Relaxed structures: MgAg6Al

In MgAg6Al, every Mg atom was replaced by Cd or In. Each began in the structure of MgAg6Al, and the atoms and the lattice relaxed within its symmetry.

MgAg6Al (P4/mmm), relaxed in rev-vdW-DF2 (VASP):
{"group": "P4/mmm", "cell": {"a": 5.766, "c": 4.102}, "sites": [["Ag", "2f", 0, 0.5, 0], ["Ag", "4k", 0.2528, 0.2528, 0.5], ["Al", "1c", 0.5, 0.5, 0], ["Mg", "1a", 0, 0, 0]]}

MgAg6Al (P4/mmm), relaxed in r2SCAN+D3(BJ) (VASP):
{"group": "P4/mmm", "cell": {"a": 5.712, "c": 4.077}, "sites": [["Ag", "2f", 0, 0.5, 0], ["Ag", "4k", 0.2528, 0.2528, 0.5], ["Al", "1c", 0.5, 0.5, 0], ["Mg", "1a", 0, 0, 0]]}

MgAg6Al (P4/mmm), relaxed in rMS-RPBEl (VASP):
{"group": "P4/mmm", "cell": {"a": 5.778, "c": 4.092}, "sites": [["Ag", "2f", 0, 0.5, 0], ["Ag", "4k", 0.2542, 0.2542, 0.5], ["Al", "1c", 0.5, 0.5, 0], ["Mg", "1a", 0, 0, 0]]}

CdAg6Al (P4/mmm), relaxed in r2SCAN (our DFT code):
{"group": "P4/mmm", "cell": {"a": 5.905, "c": 3.973}, "sites": [["Ag", "2f", 0, 0.5, 0], ["Ag", "4k", 0.2572, 0.2572, 0.5], ["Al", "1c", 0.5, 0.5, 0], ["Cd", "1a", 0, 0, 0]]}

CdAg6Al (P4/mmm), relaxed in PBEsol (our DFT code):
{"group": "P4/mmm", "cell": {"a": 5.842, "c": 3.935}, "sites": [["Ag", "2f", 0, 0.5, 0], ["Ag", "4k", 0.2567, 0.2567, 0.5], ["Al", "1c", 0.5, 0.5, 0], ["Cd", "1a", 0, 0, 0]]}

CdAg6Al (P4/mmm), relaxed in rev-vdW-DF2 (VASP):
{"group": "P4/mmm", "cell": {"a": 5.913, "c": 3.966}, "sites": [["Ag", "2f", 0, 0.5, 0], ["Ag", "4k", 0.2573, 0.2573, 0.5], ["Al", "1c", 0.5, 0.5, 0], ["Cd", "1a", 0, 0, 0]]}

InAg6Al (P4/mmm), relaxed in PBEsol (our DFT code):
{"group": "P4/mmm", "cell": {"a": 5.851, "c": 3.97}, "sites": [["Ag", "2f", 0, 0.5, 0], ["Ag", "4k", 0.2576, 0.2576, 0.5], ["Al", "1c", 0.5, 0.5, 0], ["In", "1a", 0, 0, 0]]}

InAg6Al (P4/mmm), relaxed in rev-vdW-DF2 (VASP):
{"group": "P4/mmm", "cell": {"a": 5.921, "c": 4.001}, "sites": [["Ag", "2f", 0, 0.5, 0], ["Ag", "4k", 0.2582, 0.2582, 0.5], ["Al", "1c", 0.5, 0.5, 0], ["In", "1a", 0, 0, 0]]}

InAg6Al (P4/mmm), relaxed in r2SCAN+D3(BJ) (VASP):
{"group": "P4/mmm", "cell": {"a": 5.886, "c": 3.952}, "sites": [["Ag", "2f", 0, 0.5, 0], ["Ag", "4k", 0.2581, 0.2581, 0.5], ["Al", "1c", 0.5, 0.5, 0], ["In", "1a", 0, 0, 0]]}

InAg6Al (P4/mmm), relaxed in rMS-RPBEl (VASP):
{"group": "P4/mmm", "cell": {"a": 5.913, "c": 3.996}, "sites": [["Ag", "2f", 0, 0.5, 0], ["Ag", "4k", 0.2583, 0.2583, 0.5], ["Al", "1c", 0.5, 0.5, 0], ["In", "1a", 0, 0, 0]]}
